Relaxed structures: Na3AgIn2

In Na3AgIn2, one Ag atom in 4 was replaced by Mg, Cd or Au. All runs used one cell of 24 atoms, in which the atoms and the lattice relaxed.

Mg substituting for Ag in Na3AgIn2 (Fd-3m), 1 in 4, relaxed in r2SCAN (VASP):
{"group": "R-3m", "cell": {"a": 9.705, "c": 23.848}, "sites": [["Ag", "9e", 0, 0.5, 0], ["In", "6c", 0, 0, 0.2938], ["In", "18h", 0.111, 0.5555, 0.2659], ["Mg", "3b", 0, 0, 0.5], ["Na", "18h", 0.0614, 0.5307, 0.61], ["Na", "18h", 0.0652, 0.5326, 0.8613]]}

Mg substituting for Ag in Na3AgIn2 (Fd-3m), 1 in 4, relaxed in PBEsol (Quantum ESPRESSO):
{"group": "R-3m", "cell": {"a": 9.629, "c": 23.724}, "sites": [["Ag", "9e", 0, 0.5, 0], ["In", "6c", 0, 0, 0.2934], ["In", "18h", 0.1107, 0.5554, 0.2664], ["Mg", "3b", 0, 0, 0.5], ["Na", "18h", 0.063, 0.5315, 0.6095], ["Na", "18h", 0.0667, 0.5334, 0.8601]]}

Cd substituting for Ag in Na3AgIn2 (Fd-3m), 1 in 4, relaxed in r2SCAN (VASP):
{"group": "R-3m", "cell": {"a": 9.697, "c": 23.752}, "sites": [["Ag", "9e", 0, 0.5, 0], ["Cd", "3b", 0, 0, 0.5], ["In", "6c", 0, 0, 0.293], ["In", "18h", 0.1097, 0.5549, 0.2661], ["Na", "18h", 0.0617, 0.5309, 0.6096], ["Na", "18h", 0.062, 0.531, 0.8602]]}

Cd substituting for Ag in Na3AgIn2 (Fd-3m), 1 in 4, relaxed in PBEsol (Quantum ESPRESSO):
{"group": "R-3m", "cell": {"a": 9.625, "c": 23.589}, "sites": [["Ag", "9e", 0, 0.5, 0], ["Cd", "3b", 0, 0, 0.5], ["In", "6c", 0, 0, 0.293], ["In", "18h", 0.1095, 0.5548, 0.2663], ["Na", "18h", 0.0635, 0.5317, 0.6089], ["Na", "18h", 0.0637, 0.5319, 0.8599]]}
